Relaxed structures: Hg4Zn2S3Te3

Hydrostatic pressure was applied to Hg4Zn2S3Te3. The atoms and the lattice relaxed at each pressure.

Hg4Zn2S3Te3 (P3m1), relaxed in r2SCAN (VASP):
{"group": "P3m1", "cell": {"a": 4.315, "c": 21.106}, "sites": [["Hg", "1a", 0, 0, 0.4843], ["Hg", "1b", "1/3", "2/3", 0.1607], ["Hg", "1b", "1/3", "2/3", 0.6769], ["Hg", "1c", "2/3", "1/3", 0.8362], ["S", "1a", 0, 0, 0.1212], ["S", "1b", "1/3", "2/3", 0.7962], ["S", "1c", "2/3", "1/3", 0.4457], ["Te", "1a", 0, 0, 0.6177], ["Te", "1b", "1/3", "2/3", 0.2939], ["Te", "1c", "2/3", "1/3", 0.9694], ["Zn", "1a", 0, 0, 0.0117], ["Zn", "1c", "2/3", "1/3", 0.336]]}

Hg4Zn2S3Te3 (P3m1), relaxed in PBEsol (VASP):
{"group": "P3m1", "cell": {"a": 4.279, "c": 20.938}, "sites": [["Hg", "1a", 0, 0, 0.4842], ["Hg", "1b", "1/3", "2/3", 0.1603], ["Hg", "1b", "1/3", "2/3", 0.677], ["Hg", "1c", "2/3", "1/3", 0.8358], ["S", "1a", 0, 0, 0.1216], ["S", "1b", "1/3", "2/3", 0.7965], ["S", "1c", "2/3", "1/3", 0.4462], ["Te", "1a", 0, 0, 0.6178], ["Te", "1b", "1/3", "2/3", 0.2938], ["Te", "1c", "2/3", "1/3", 0.9692], ["Zn", "1a", 0, 0, 0.0116], ["Zn", "1c", "2/3", "1/3", 0.336]]}

Hg4Zn2S3Te3 (P3m1), at 1.5 GPa, relaxed in r2SCAN (VASP):
{"group": "P3m1", "cell": {"a": 4.273, "c": 20.937}, "sites": [["Hg", "1a", 0, 0, 0.4842], ["Hg", "1b", "1/3", "2/3", 0.1606], ["Hg", "1b", "1/3", "2/3", 0.6773], ["Hg", "1c", "2/3", "1/3", 0.8364], ["S", "1a", 0, 0, 0.1213], ["S", "1b", "1/3", "2/3", 0.7967], ["S", "1c", "2/3", "1/3", 0.4457], ["Te", "1a", 0, 0, 0.6175], ["Te", "1b", "1/3", "2/3", 0.2938], ["Te", "1c", "2/3", "1/3", 0.9695], ["Zn", "1a", 0, 0, 0.0115], ["Zn", "1c", "2/3", "1/3", 0.3357]]}

Hg4Zn2S3Te3 (P3m1), at 1.5 GPa, relaxed in PBEsol (VASP):
{"group": "P3m1", "cell": {"a": 4.239, "c": 20.773}, "sites": [["Hg", "1a", 0, 0, 0.4839], ["Hg", "1b", "1/3", "2/3", 0.1602], ["Hg", "1b", "1/3", "2/3", 0.6774], ["Hg", "1c", "2/3", "1/3", 0.8359], ["S", "1a", 0, 0, 0.1218], ["S", "1b", "1/3", "2/3", 0.7969], ["S", "1c", "2/3", "1/3", 0.4462], ["Te", "1a", 0, 0, 0.6174], ["Te", "1b", "1/3", "2/3", 0.2937], ["Te", "1c", "2/3", "1/3", 0.9693], ["Zn", "1a", 0, 0, 0.0116], ["Zn", "1c", "2/3", "1/3", 0.3358]]}

Hg4Zn2S3Te3 (P3m1), at 1.5 GPa, relaxed in SOGGA (VASP):
{"group": "P3m1", "cell": {"a": 4.22, "c": 20.686}, "sites": [["Hg", "1a", 0, 0, 0.4836], ["Hg", "1b", "1/3", "2/3", 0.16], ["Hg", "1b", "1/3", "2/3", 0.6776], ["Hg", "1c", "2/3", "1/3", 0.8358], ["S", "1a", 0, 0, 0.122], ["S", "1b", "1/3", "2/3", 0.797], ["S", "1c", "2/3", "1/3", 0.4464], ["Te", "1a", 0, 0, 0.6173], ["Te", "1b", "1/3", "2/3", 0.2936], ["Te", "1c", "2/3", "1/3", 0.9693], ["Zn", "1a", 0, 0, 0.0117], ["Zn", "1c", "2/3", "1/3", 0.3358]]}

Hg4Zn2S3Te3 (P3m1), at 3 GPa, relaxed in r2SCAN (VASP):
{"group": "P3m1", "cell": {"a": 4.236, "c": 20.785}, "sites": [["Hg", "1a", 0, 0, 0.4839], ["Hg", "1b", "1/3", "2/3", 0.1605], ["Hg", "1b", "1/3", "2/3", 0.6775], ["Hg", "1c", "2/3", "1/3", 0.8364], ["S", "1a", 0, 0, 0.1215], ["S", "1b", "1/3", "2/3", 0.7969], ["S", "1c", "2/3", "1/3", 0.4458], ["Te", "1a", 0, 0, 0.6171], ["Te", "1b", "1/3", "2/3", 0.2937], ["Te", "1c", "2/3", "1/3", 0.9695], ["Zn", "1a", 0, 0, 0.0115], ["Zn", "1c", "2/3", "1/3", 0.3357]]}

Hg4Zn2S3Te3 (P3m1), at 3 GPa, relaxed in PBEsol (VASP):
{"group": "P3m1", "cell": {"a": 4.203, "c": 20.627}, "sites": [["Hg", "1a", 0, 0, 0.4836], ["Hg", "1b", "1/3", "2/3", 0.1601], ["Hg", "1b", "1/3", "2/3", 0.6777], ["Hg", "1c", "2/3", "1/3", 0.836], ["S", "1a", 0, 0, 0.1219], ["S", "1b", "1/3", "2/3", 0.7972], ["S", "1c", "2/3", "1/3", 0.4462], ["Te", "1a", 0, 0, 0.6171], ["Te", "1b", "1/3", "2/3", 0.2936], ["Te", "1c", "2/3", "1/3", 0.9694], ["Zn", "1a", 0, 0, 0.0116], ["Zn", "1c", "2/3", "1/3", 0.3356]]}

Hg4Zn2S3Te3 (P3m1), at 3 GPa, relaxed in SOGGA (VASP):
{"group": "P3m1", "cell": {"a": 4.186, "c": 20.545}, "sites": [["Hg", "1a", 0, 0, 0.4834], ["Hg", "1b", "1/3", "2/3", 0.1599], ["Hg", "1b", "1/3", "2/3", 0.6778], ["Hg", "1c", "2/3", "1/3", 0.8358], ["S", "1a", 0, 0, 0.1221], ["S", "1b", "1/3", "2/3", 0.7972], ["S", "1c", "2/3", "1/3", 0.4464], ["Te", "1a", 0, 0, 0.6169], ["Te", "1b", "1/3", "2/3", 0.2935], ["Te", "1c", "2/3", "1/3", 0.9693], ["Zn", "1a", 0, 0, 0.0117], ["Zn", "1c", "2/3", "1/3", 0.3358]]}

Hg4Zn2S3Te3 (P3m1), at 4.5 GPa, relaxed in r2SCAN (VASP):
{"group": "P3m1", "cell": {"a": 4.203, "c": 20.65}, "sites": [["Hg", "1a", 0, 0, 0.4836], ["Hg", "1b", "1/3", "2/3", 0.1604], ["Hg", "1b", "1/3", "2/3", 0.6778], ["Hg", "1c", "2/3", "1/3", 0.8366], ["S", "1a", 0, 0, 0.1216], ["S", "1b", "1/3", "2/3", 0.7972], ["S", "1c", "2/3", "1/3", 0.4456], ["Te", "1a", 0, 0, 0.6168], ["Te", "1b", "1/3", "2/3", 0.2936], ["Te", "1c", "2/3", "1/3", 0.9697], ["Zn", "1a", 0, 0, 0.0116], ["Zn", "1c", "2/3", "1/3", 0.3354]]}

Hg4Zn2S3Te3 (P3m1), at 4.5 GPa, relaxed in PBEsol (VASP):
{"group": "P3m1", "cell": {"a": 4.172, "c": 20.495}, "sites": [["Hg", "1a", 0, 0, 0.4834], ["Hg", "1b", "1/3", "2/3", 0.1601], ["Hg", "1b", "1/3", "2/3", 0.678], ["Hg", "1c", "2/3", "1/3", 0.8361], ["S", "1a", 0, 0, 0.122], ["S", "1b", "1/3", "2/3", 0.7974], ["S", "1c", "2/3", "1/3", 0.4461], ["Te", "1a", 0, 0, 0.6168], ["Te", "1b", "1/3", "2/3", 0.2935], ["Te", "1c", "2/3", "1/3", 0.9695], ["Zn", "1a", 0, 0, 0.0116], ["Zn", "1c", "2/3", "1/3", 0.3355]]}

Hg4Zn2S3Te3 (P3m1), at 4.5 GPa, relaxed in SOGGA (VASP):
{"group": "P3m1", "cell": {"a": 4.155, "c": 20.416}, "sites": [["Hg", "1a", 0, 0, 0.4831], ["Hg", "1b", "1/3", "2/3", 0.1598], ["Hg", "1b", "1/3", "2/3", 0.6781], ["Hg", "1c", "2/3", "1/3", 0.836], ["S", "1a", 0, 0, 0.1223], ["S", "1b", "1/3", "2/3", 0.7976], ["S", "1c", "2/3", "1/3", 0.4463], ["Te", "1a", 0, 0, 0.6166], ["Te", "1b", "1/3", "2/3", 0.2934], ["Te", "1c", "2/3", "1/3", 0.9694], ["Zn", "1a", 0, 0, 0.0118], ["Zn", "1c", "2/3", "1/3", 0.3356]]}

Hg4Zn2S3Te3 (P3m1), at 6 GPa, relaxed in r2SCAN (VASP):
{"group": "P3m1", "cell": {"a": 4.173, "c": 20.531}, "sites": [["Hg", "1a", 0, 0, 0.4835], ["Hg", "1b", "1/3", "2/3", 0.1604], ["Hg", "1b", "1/3", "2/3", 0.6781], ["Hg", "1c", "2/3", "1/3", 0.8367], ["S", "1a", 0, 0, 0.1217], ["S", "1b", "1/3", "2/3", 0.7974], ["S", "1c", "2/3", "1/3", 0.4456], ["Te", "1a", 0, 0, 0.6166], ["Te", "1b", "1/3", "2/3", 0.2935], ["Te", "1c", "2/3", "1/3", 0.9697], ["Zn", "1a", 0, 0, 0.0115], ["Zn", "1c", "2/3", "1/3", 0.3353]]}

Hg4Zn2S3Te3 (P3m1), at 6 GPa, relaxed in PBEsol (VASP):
{"group": "P3m1", "cell": {"a": 4.143, "c": 20.377}, "sites": [["Hg", "1a", 0, 0, 0.4832], ["Hg", "1b", "1/3", "2/3", 0.16], ["Hg", "1b", "1/3", "2/3", 0.6783], ["Hg", "1c", "2/3", "1/3", 0.8363], ["S", "1a", 0, 0, 0.1222], ["S", "1b", "1/3", "2/3", 0.7977], ["S", "1c", "2/3", "1/3", 0.446], ["Te", "1a", 0, 0, 0.6165], ["Te", "1b", "1/3", "2/3", 0.2934], ["Te", "1c", "2/3", "1/3", 0.9696], ["Zn", "1a", 0, 0, 0.0116], ["Zn", "1c", "2/3", "1/3", 0.3353]]}

Hg4Zn2S3Te3 (P3m1), at 6 GPa, relaxed in SOGGA (VASP):
{"group": "P3m1", "cell": {"a": 4.127, "c": 20.3}, "sites": [["Hg", "1a", 0, 0, 0.4828], ["Hg", "1b", "1/3", "2/3", 0.1598], ["Hg", "1b", "1/3", "2/3", 0.6784], ["Hg", "1c", "2/3", "1/3", 0.8361], ["S", "1a", 0, 0, 0.1224], ["S", "1b", "1/3", "2/3", 0.7978], ["S", "1c", "2/3", "1/3", 0.4462], ["Te", "1a", 0, 0, 0.6163], ["Te", "1b", "1/3", "2/3", 0.2933], ["Te", "1c", "2/3", "1/3", 0.9695], ["Zn", "1a", 0, 0, 0.0118], ["Zn", "1c", "2/3", "1/3", 0.3354]]}
